Relaxed structures: HfSn2Se6

Biaxial strain was applied to HfSn2Se6 in the (0001) plane. Positive strain is tensile. The atoms and the rest of the lattice relaxed, so that the only stress is the imposed one.

HfSn2Se6 (R-3), relaxed in HSE06+D3 (VASP):
{"group": "R-3", "cell": {"a": 6.587, "c": 19.232}, "sites": [["Hf", "3a", 0, 0, 0], ["Se", "18f", 0.0005, 0.6661, 0.5854], ["Sn", "6c", 0, 0, 0.3335]]}

HfSn2Se6 (R-3), relaxed in rev-vdW-DF2 (VASP):
{"group": "R-3", "cell": {"a": 6.663, "c": 18.378}, "sites": [["Hf", "3a", 0, 0, 0], ["Se", "18f", 0.0016, 0.6728, 0.9134], ["Sn", "6c", 0, 0, 0.3338]]}

HfSn2Se6 (R-3), -2% biaxial strain in the (0001) plane, relaxed in HSE06+D3 (VASP):
{"group": "R-3", "cell": {"a": 6.454, "c": 19.451}, "sites": [["Hf", "3a", 0, 0, 0], ["Se", "18f", 0.0005, 0.6681, 0.918], ["Sn", "6c", 0, 0, 0.3335]]}

HfSn2Se6 (R-3), -2% biaxial strain in the (0001) plane, relaxed in rev-vdW-DF2 (VASP):
{"group": "R-3", "cell": {"a": 6.529, "c": 18.816}, "sites": [["Hf", "3a", 0, 0, 0], ["Se", "18f", 0.0019, 0.3297, 0.9137], ["Sn", "6c", 0, 0, 0.334]]}

HfSn2Se6 (R-3), -2% biaxial strain in the (0001) plane, relaxed in r2SCAN+D3(BJ) (VASP):
{"group": "R-3", "cell": {"a": 6.473, "c": 19.057}, "sites": [["Hf", "3a", 0, 0, 0], ["Se", "18f", 0.001, 0.6693, 0.916], ["Sn", "6c", 0, 0, 0.3337]]}

HfSn2Se6 (R-3), -1% biaxial strain in the (0001) plane, relaxed in HSE06+D3 (VASP):
{"group": "R-3", "cell": {"a": 6.52, "c": 19.352}, "sites": [["Hf", "3a", 0, 0, 0], ["Se", "18f", 0.0006, 0.668, 0.9184], ["Sn", "6c", 0, 0, 0.3335]]}

HfSn2Se6 (R-3), -1% biaxial strain in the (0001) plane, relaxed in rev-vdW-DF2 (VASP):
{"group": "R-3", "cell": {"a": 6.596, "c": 18.614}, "sites": [["Hf", "3a", 0, 0, 0], ["Se", "18f", 0.0017, 0.3294, 0.9136], ["Sn", "6c", 0, 0, 0.3339]]}

HfSn2Se6 (R-3), -1% biaxial strain in the (0001) plane, relaxed in r2SCAN+D3(BJ) (VASP):
{"group": "R-3", "cell": {"a": 6.539, "c": 18.932}, "sites": [["Hf", "3a", 0, 0, 0], ["Se", "18f", 0.001, 0.3318, 0.9163], ["Sn", "6c", 0, 0, 0.3337]]}

HfSn2Se6 (R-3), +1% biaxial strain in the (0001) plane, relaxed in HSE06+D3 (VASP):
{"group": "R-3", "cell": {"a": 6.652, "c": 19.106}, "sites": [["Hf", "3a", 0, 0, 0], ["Se", "18f", 0.0005, 0.6661, 0.5857], ["Sn", "6c", 0, 0, 0.3335]]}

HfSn2Se6 (R-3), +1% biaxial strain in the (0001) plane, relaxed in rev-vdW-DF2 (VASP):
{"group": "R-3", "cell": {"a": 6.729, "c": 18.123}, "sites": [["Hf", "3a", 0, 0, 0], ["Se", "18f", 0.0016, 0.6735, 0.9131], ["Sn", "6c", 0, 0, 0.3338]]}

HfSn2Se6 (R-3), +1% biaxial strain in the (0001) plane, relaxed in r2SCAN+D3(BJ) (VASP):
{"group": "R-3", "cell": {"a": 6.671, "c": 18.649}, "sites": [["Hf", "3a", 0, 0, 0], ["Se", "18f", 0.001, 0.3319, 0.9167], ["Sn", "6c", 0, 0, 0.3337]]}

HfSn2Se6 (R-3), +2% biaxial strain in the (0001) plane, relaxed in HSE06+D3 (VASP):
{"group": "R-3", "cell": {"a": 6.717, "c": 18.963}, "sites": [["Hf", "3a", 0, 0, 0], ["Se", "18f", 0.0005, 0.6661, 0.586], ["Sn", "6c", 0, 0, 0.3335]]}

HfSn2Se6 (R-3), +2% biaxial strain in the (0001) plane, relaxed in rev-vdW-DF2 (VASP):
{"group": "R-3", "cell": {"a": 6.796, "c": 17.862}, "sites": [["Hf", "3a", 0, 0, 0], ["Se", "18f", 0.0016, 0.3274, 0.9128], ["Sn", "6c", 0, 0, 0.3338]]}

HfSn2Se6 (R-3), +2% biaxial strain in the (0001) plane, relaxed in r2SCAN+D3(BJ) (VASP):
{"group": "R-3", "cell": {"a": 6.737, "c": 18.485}, "sites": [["Hf", "3a", 0, 0, 0], ["Se", "18f", 0.001, 0.6692, 0.9168], ["Sn", "6c", 0, 0, 0.3336]]}

HfSn2Se6 (R-3), +2% biaxial strain in the (0001) plane, other dimensions held, relaxed in HSE06+D3 (VASP):
{"group": "R-3", "cell": {"a": 6.717, "c": 19.215}, "sites": [["Hf", "3a", 0, 0, 0], ["Se", "18f", 0.0004, 0.6676, 0.9203], ["Sn", "6c", 0, 0, 0.3334]]}

HfSn2Se6 (R-3), +2% biaxial strain in the (0001) plane, other dimensions held, relaxed in rev-vdW-DF2 (VASP):
{"group": "R-3", "cell": {"a": 6.796, "c": 18.375}, "sites": [["Hf", "3a", 0, 0, 0], ["Se", "18f", 0.0012, 0.3279, 0.915], ["Sn", "6c", 0, 0, 0.3337]]}

HfSn2Se6 (R-3), +2% biaxial strain in the (0001) plane, other dimensions held, relaxed in r2SCAN+D3(BJ) (VASP):
{"group": "R-3", "cell": {"a": 6.737, "c": 18.795}, "sites": [["Hf", "3a", 0, 0, 0], ["Se", "18f", 0.0009, 0.6691, 0.9181], ["Sn", "6c", 0, 0, 0.3336]]}
